Relaxed structures: Ti2N

The amount of V in Ti2N was varied, by putting it in place of one Ti atom in cells of 24, 12 and 6 atoms. In each cell the atoms and the lattice relaxed.

Ti2N (P42/mnm), relaxed in HSE12:
{"group": "P4_2/mnm", "cell": {"a": 4.903, "c": 2.995}, "sites": [["N", "2a", 0, 0, 0], ["Ti", "4f", 0.2021, 0.7979, 0.5]]}

V substituting for Ti in Ti2N (P42/mnm), 6.25% V, relaxed in r2SCAN:
{"group": "Imm2", "cell": {"a": 6.98, "b": 12.05, "c": 6.934}, "sites": [["N", "2a", 0, 0, 0.0063], ["N", "2b", 0, 0.5, 0.9995], ["N", "4d", 0, 0.1232, 0.4979], ["N", "4d", 0, 0.2499, 0.9991], ["N", "4d", 0, 0.3746, 0.4994], ["Ti", "2a", 0, 0, 0.7038], ["Ti", "2b", 0, 0.5, 0.2969], ["Ti", "2b", 0, 0.5, 0.7024], ["Ti", "4d", 0, 0.2488, 0.7018], ["Ti", "4d", 0, 0.2499, 0.2966], ["Ti", "8e", 0.2029, 0.1247, 0.004], ["Ti", "8e", 0.2038, 0.3755, 0.9966], ["V", "2a", 0, 0, 0.2988]]}

V substituting for Ti in Ti2N (P42/mnm), 6.25% V, relaxed in PBEsol:
{"group": "Imm2", "cell": {"a": 6.934, "b": 11.974, "c": 6.887}, "sites": [["N", "2a", 0, 0, 0.0067], ["N", "2b", 0, 0.5, 0.9995], ["N", "4d", 0, 0.1231, 0.4976], ["N", "4d", 0, 0.25, 0.999], ["N", "4d", 0, 0.3746, 0.4995], ["Ti", "2a", 0, 0, 0.7041], ["Ti", "2b", 0, 0.5, 0.2971], ["Ti", "2b", 0, 0.5, 0.7024], ["Ti", "4d", 0, 0.2485, 0.7016], ["Ti", "4d", 0, 0.2498, 0.2966], ["Ti", "8e", 0.2029, 0.1247, 0.0041], ["Ti", "8e", 0.2036, 0.3755, 0.9965], ["V", "2a", 0, 0, 0.2992]]}

V substituting for Ti in Ti2N (P42/mnm), 6.25% V, relaxed in HSE06:
{"group": "Imm2", "cell": {"a": 6.944, "b": 11.964, "c": 6.9}, "sites": [["N", "2a", 0, 0, 0.9936], ["N", "2b", 0, 0.5, 0.0003], ["N", "4d", 0, 0.1232, 0.5019], ["N", "4d", 0, 0.2497, 0.0011], ["N", "4d", 0, 0.3746, 0.5006], ["Ti", "2a", 0, 0, 0.2973], ["Ti", "2b", 0, 0.5, 0.298], ["Ti", "2b", 0, 0.5, 0.7023], ["Ti", "4d", 0, 0.2489, 0.2991], ["Ti", "4d", 0, 0.25, 0.7027], ["Ti", "8e", 0.2021, 0.1246, 0.9958], ["Ti", "8e", 0.2031, 0.3755, 0.0036], ["V", "2a", 0, 0, 0.7]]}

V substituting for Ti in Ti2N (P42/mnm), 6.25% V, relaxed in HSE12:
{"group": "Imm2", "cell": {"a": 6.931, "b": 11.936, "c": 6.888}, "sites": [["N", "2a", 0, 0, 0.0063], ["N", "2b", 0, 0.5, 0.9999], ["N", "4d", 0, 0.1232, 0.4983], ["N", "4d", 0, 0.2496, 0.9989], ["N", "4d", 0, 0.3746, 0.4993], ["Ti", "2a", 0, 0, 0.7022], ["Ti", "2b", 0, 0.5, 0.298], ["Ti", "2b", 0, 0.5, 0.702], ["Ti", "4d", 0, 0.249, 0.7006], ["Ti", "4d", 0, 0.2501, 0.2975], ["Ti", "8e", 0.2019, 0.1246, 0.0043], ["Ti", "8e", 0.2029, 0.3755, 0.9962], ["V", "2a", 0, 0, 0.3002]]}

V substituting for Ti in Ti2N (P42/mnm), 12.5% V, relaxed in r2SCAN:
12
Lattice="4.9039 -0.0341 3.002 -0.0341 4.9039 3.002 -4.9039 0.0341 3.002" pbc="T T T"
Ti -1.004 1.009 1.5
N -4.875 0.063 3.002
Ti 1.443 1.443 3.002
V -3.449 1.488 3.002
Ti -1.48 3.458 3.002
Ti -1.004 1.009 4.504
N 2.421 2.421 4.524
N -2.483 2.455 4.482
Ti 0.975 3.9 4.502
Ti -1.488 3.45 6.004
N -0.041 4.896 6.004
Ti 0.975 3.9 7.506

V substituting for Ti in Ti2N (P42/mnm), 12.5% V, relaxed in PBEsol:
12
Lattice="4.8718 -0.0341 2.9829 -0.0341 4.8718 2.9829 -4.8718 0.0341 2.9829" pbc="T T T"
Ti -0.997 1.002 1.492
N -4.842 0.064 2.983
Ti 1.432 1.432 2.983
V -3.425 1.481 2.983
Ti -1.468 3.438 2.983
Ti -0.997 1.002 4.474
N -2.468 2.438 4.453
N 2.404 2.404 4.495
Ti 0.968 3.875 4.474
Ti -1.48 3.426 5.966
N -0.043 4.863 5.966
Ti 0.968 3.875 7.457

V substituting for Ti in Ti2N (P42/mnm), 12.5% V, relaxed in HSE06:
12
Lattice="4.8794 -0.0342 2.9795 -0.0342 4.8794 2.9795 -4.8794 0.0342 2.9795" pbc="T T T"
Ti -0.995 0.999 1.487
N -4.851 0.063 2.979
Ti 1.44 1.44 2.979
V -3.426 1.488 2.979
Ti -1.478 3.436 2.979
N -2.471 2.443 4.447
Ti -0.995 0.999 4.472
N 2.408 2.408 4.491
Ti 0.965 3.884 4.467
Ti -1.485 3.429 5.959
N -0.042 4.872 5.959
Ti 0.965 3.884 7.451

V substituting for Ti in Ti2N (P42/mnm), 12.5% V, relaxed in HSE12:
12
Lattice="4.8712 -0.0332 2.9718 -0.0332 4.8712 2.9718 -4.8712 0.0332 2.9718" pbc="T T T"
Ti -0.992 0.996 1.483
N -4.843 0.062 2.972
Ti 1.439 1.439 2.972
V -3.418 1.486 2.972
Ti -1.477 3.428 2.972
N -2.466 2.438 4.436
Ti -0.992 0.996 4.461
N 2.405 2.405 4.48
Ti 0.963 3.879 4.455
Ti -1.483 3.422 5.944
N -0.041 4.864 5.944
Ti 0.963 3.879 7.432

V substituting for Ti in Ti2N (P42/mnm), 25% V, relaxed in r2SCAN:
6
Lattice="0 0 2.9873 4.868 -0.0679 0 -0.0679 4.868 0" pbc="T T T"
N 0.021 0.021 0
V 1.428 1.428 0
Ti 3.371 3.371 0
Ti 3.861 0.949 1.494
N 2.371 2.371 1.494
Ti 0.949 3.861 1.494

V substituting for Ti in Ti2N (P42/mnm), 25% V, relaxed in PBEsol:
6
Lattice="0 0 2.9674 4.8382 -0.0671 0 -0.0671 4.8382 0" pbc="T T T"
N 0.02 0.02 0
V 1.419 1.419 0
Ti 3.35 3.35 0
Ti 3.84 0.943 1.484
N 2.355 2.355 1.484
Ti 0.943 3.84 1.484

V substituting for Ti in Ti2N (P42/mnm), 25% V, relaxed in HSE06:
6
Lattice="0 0 2.9652 4.8406 -0.0727 0 -0.0727 4.8406 0" pbc="T T T"
N 0.02 0.02 0
V 1.423 1.423 0
Ti 3.343 3.343 0
Ti 3.84 0.937 1.483
N 2.356 2.356 1.483
Ti 0.937 3.84 1.483

V substituting for Ti in Ti2N (P42/mnm), 25% V, relaxed in HSE12:
6
Lattice="0 0 2.9578 4.8314 -0.0729 0 -0.0729 4.8314 0" pbc="T T T"
N 0.02 0.02 0
V 1.422 1.422 0
Ti 3.335 3.335 0
Ti 3.834 0.934 1.479
N 2.351 2.351 1.479
Ti 0.934 3.834 1.479
